Relaxed structures: Mo5Ru3Ni2

In Mo5Ru3Ni2 at 10 GPa, every Ru atom was replaced by Fe, Cu, Ag or Pt. Each began in the structure of Mo5Ru3Ni2, and the atoms and the lattice relaxed at 10 GPa within its symmetry.

Mo5Fe3Ni2 (Cm), at 10 GPa, spin-polarized, relaxed in r2SCAN:
{"group": "Cm", "cell": {"a": 10.066, "b": 2.509, "c": 10.345, "beta": 93.88}, "sites": [["Fe", "2a", 0.2349, 0, 0.7987], ["Fe", "2a", 0.2704, 0.5, 0.1945], ["Fe", "2a", 0.3236, 0.5, 0.6034], ["Mo", "2a", 0.0307, 0, 0.1634], ["Mo", "2a", 0.0674, 0.5, 0.6203], ["Mo", "2a", 0.1743, 0, 0.401], ["Mo", "2a", 0.4263, 0, 0.387], ["Mo", "2a", 0.4701, 0.5, 0.836], ["Ni", "2a", 0.1449, 0.5, 0.9805], ["Ni", "2a", 0.3573, 0, 0.0154]]}

Mo5Fe3Ni2 (Cm), at 10 GPa, spin-polarized, relaxed in PBEsol:
{"group": "Cm", "cell": {"a": 9.826, "b": 2.564, "c": 9.818, "beta": 94.67}, "sites": [["Fe", "2a", 0.2379, 0, 0.7817], ["Fe", "2a", 0.2661, 0.5, 0.2066], ["Fe", "2a", 0.3308, 0.5, 0.6016], ["Mo", "2a", 0.0365, 0, 0.1551], ["Mo", "2a", 0.0695, 0.5, 0.6305], ["Mo", "2a", 0.1787, 0, 0.413], ["Mo", "2a", 0.4277, 0, 0.38], ["Mo", "2a", 0.4577, 0.5, 0.839], ["Ni", "2a", 0.148, 0.5, 0.9698], ["Ni", "2a", 0.3473, 0, 0.0228]]}

Mo5Fe3Ni2 (Cm), at 10 GPa, spin-polarized, relaxed in HSE06:
{"group": "Cm", "cell": {"a": 10.172, "b": 2.497, "c": 10.521, "beta": 95.64}, "sites": [["Fe", "2a", 0.2251, 0, 0.8066], ["Fe", "2a", 0.2778, 0.5, 0.1907], ["Fe", "2a", 0.3234, 0.5, 0.6045], ["Mo", "2a", 0.0341, 0, 0.1723], ["Mo", "2a", 0.0692, 0.5, 0.6154], ["Mo", "2a", 0.1783, 0, 0.3989], ["Mo", "2a", 0.4286, 0, 0.3896], ["Mo", "2a", 0.4669, 0.5, 0.8261], ["Ni", "2a", 0.1337, 0.5, 0.9863], ["Ni", "2a", 0.363, 0, 0.0097]]}

Mo5Cu3Ni2 (Cm), at 10 GPa, relaxed in r2SCAN:
{"group": "Cm", "cell": {"a": 10.231, "b": 2.543, "c": 9.939, "beta": 94.6}, "sites": [["Cu", "2a", 0.2374, 0, 0.7904], ["Cu", "2a", 0.2685, 0.5, 0.1989], ["Cu", "2a", 0.3277, 0.5, 0.6], ["Mo", "2a", 0.0348, 0, 0.1604], ["Mo", "2a", 0.0633, 0.5, 0.6237], ["Mo", "2a", 0.1732, 0, 0.4047], ["Mo", "2a", 0.4243, 0, 0.385], ["Mo", "2a", 0.4688, 0.5, 0.844], ["Ni", "2a", 0.1489, 0.5, 0.9756], ["Ni", "2a", 0.3532, 0, 0.0174]]}

Mo5Cu3Ni2 (Cm), at 10 GPa, relaxed in PBEsol:
{"group": "Cm", "cell": {"a": 10.146, "b": 2.534, "c": 9.909, "beta": 94.43}, "sites": [["Cu", "2a", 0.2373, 0, 0.7901], ["Cu", "2a", 0.268, 0.5, 0.2001], ["Cu", "2a", 0.3283, 0.5, 0.599], ["Mo", "2a", 0.0342, 0, 0.1598], ["Mo", "2a", 0.0635, 0.5, 0.6241], ["Mo", "2a", 0.1728, 0, 0.4057], ["Mo", "2a", 0.425, 0, 0.3843], ["Mo", "2a", 0.4689, 0.5, 0.8433], ["Ni", "2a", 0.1484, 0.5, 0.9761], ["Ni", "2a", 0.3534, 0, 0.0174]]}

Mo5Cu3Ni2 (Cm), at 10 GPa, relaxed in HSE06:
{"group": "Cm", "cell": {"a": 10.259, "b": 2.525, "c": 9.961, "beta": 94.65}, "sites": [["Cu", "2a", 0.2364, 0, 0.792], ["Cu", "2a", 0.2693, 0.5, 0.1977], ["Cu", "2a", 0.327, 0.5, 0.6], ["Mo", "2a", 0.0347, 0, 0.1647], ["Mo", "2a", 0.0628, 0.5, 0.6209], ["Mo", "2a", 0.1732, 0, 0.4031], ["Mo", "2a", 0.4239, 0, 0.3856], ["Mo", "2a", 0.4701, 0.5, 0.8418], ["Ni", "2a", 0.1459, 0.5, 0.9776], ["Ni", "2a", 0.3568, 0, 0.0163]]}

Mo5Ag3Ni2 (Cm), at 10 GPa, relaxed in r2SCAN:
{"group": "Cm", "cell": {"a": 10.632, "b": 2.603, "c": 10.417, "beta": 94.07}, "sites": [["Ag", "2a", 0.2326, 0, 0.8077], ["Ag", "2a", 0.2716, 0.5, 0.1895], ["Ag", "2a", 0.325, 0.5, 0.5974], ["Mo", "2a", 0.033, 0, 0.1761], ["Mo", "2a", 0.0625, 0.5, 0.612], ["Mo", "2a", 0.1694, 0, 0.4007], ["Mo", "2a", 0.4266, 0, 0.3862], ["Mo", "2a", 0.4742, 0.5, 0.8316], ["Ni", "2a", 0.1195, 0.5, 0.9869], ["Ni", "2a", 0.3857, 0, 0.0119]]}

Mo5Ag3Ni2 (Cm), at 10 GPa, relaxed in PBEsol:
{"group": "Cm", "cell": {"a": 10.456, "b": 2.594, "c": 10.407, "beta": 93.87}, "sites": [["Ag", "2a", 0.2331, 0, 0.8046], ["Ag", "2a", 0.271, 0.5, 0.1936], ["Ag", "2a", 0.3261, 0.5, 0.5951], ["Mo", "2a", 0.0323, 0, 0.1729], ["Mo", "2a", 0.0631, 0.5, 0.615], ["Mo", "2a", 0.1676, 0, 0.4023], ["Mo", "2a", 0.4282, 0, 0.3853], ["Mo", "2a", 0.4741, 0.5, 0.8326], ["Ni", "2a", 0.1232, 0.5, 0.9867], ["Ni", "2a", 0.3814, 0, 0.012]]}

Mo5Ag3Ni2 (Cm), at 10 GPa, relaxed in HSE06:
{"group": "Cm", "cell": {"a": 10.69, "b": 2.59, "c": 10.366, "beta": 94.28}, "sites": [["Ag", "2a", 0.232, 0, 0.8091], ["Ag", "2a", 0.2722, 0.5, 0.1878], ["Ag", "2a", 0.3243, 0.5, 0.598], ["Mo", "2a", 0.0333, 0, 0.1798], ["Mo", "2a", 0.0622, 0.5, 0.6101], ["Mo", "2a", 0.17, 0, 0.3987], ["Mo", "2a", 0.4264, 0, 0.3875], ["Mo", "2a", 0.4742, 0.5, 0.8301], ["Ni", "2a", 0.1167, 0.5, 0.9873], ["Ni", "2a", 0.3887, 0, 0.0115]]}

Mo5Pt3Ni2 (Cm), at 10 GPa, relaxed in r2SCAN:
{"group": "Cm", "cell": {"a": 10.114, "b": 2.662, "c": 10.374, "beta": 94.43}, "sites": [["Mo", "2a", 0.0342, 0, 0.1632], ["Mo", "2a", 0.0682, 0.5, 0.6228], ["Mo", "2a", 0.1676, 0, 0.4042], ["Mo", "2a", 0.4328, 0, 0.3857], ["Mo", "2a", 0.4644, 0.5, 0.8357], ["Ni", "2a", 0.1337, 0.5, 0.9823], ["Ni", "2a", 0.3669, 0, 0.0163], ["Pt", "2a", 0.2294, 0, 0.7975], ["Pt", "2a", 0.2704, 0.5, 0.2042], ["Pt", "2a", 0.3325, 0.5, 0.5881]]}

Mo5Pt3Ni2 (Cm), at 10 GPa, relaxed in PBEsol:
{"group": "Cm", "cell": {"a": 10.049, "b": 2.653, "c": 10.318, "beta": 94.34}, "sites": [["Mo", "2a", 0.0336, 0, 0.1634], ["Mo", "2a", 0.0686, 0.5, 0.6226], ["Mo", "2a", 0.1677, 0, 0.4054], ["Mo", "2a", 0.4327, 0, 0.3848], ["Mo", "2a", 0.4648, 0.5, 0.8352], ["Ni", "2a", 0.134, 0.5, 0.9825], ["Ni", "2a", 0.3662, 0, 0.0162], ["Pt", "2a", 0.2296, 0, 0.7968], ["Pt", "2a", 0.2696, 0.5, 0.2051], ["Pt", "2a", 0.3332, 0.5, 0.5879]]}

Mo5Pt3Ni2 (Cm), at 10 GPa, relaxed in HSE06:
{"group": "Cm", "cell": {"a": 10.067, "b": 2.642, "c": 10.382, "beta": 94.59}, "sites": [["Mo", "2a", 0.0368, 0, 0.165], ["Mo", "2a", 0.0674, 0.5, 0.6222], ["Mo", "2a", 0.1668, 0, 0.4027], ["Mo", "2a", 0.433, 0, 0.3874], ["Mo", "2a", 0.4627, 0.5, 0.8344], ["Ni", "2a", 0.131, 0.5, 0.9823], ["Ni", "2a", 0.3706, 0, 0.016], ["Pt", "2a", 0.2275, 0, 0.7973], ["Pt", "2a", 0.2727, 0.5, 0.2043], ["Pt", "2a", 0.3314, 0.5, 0.5884]]}
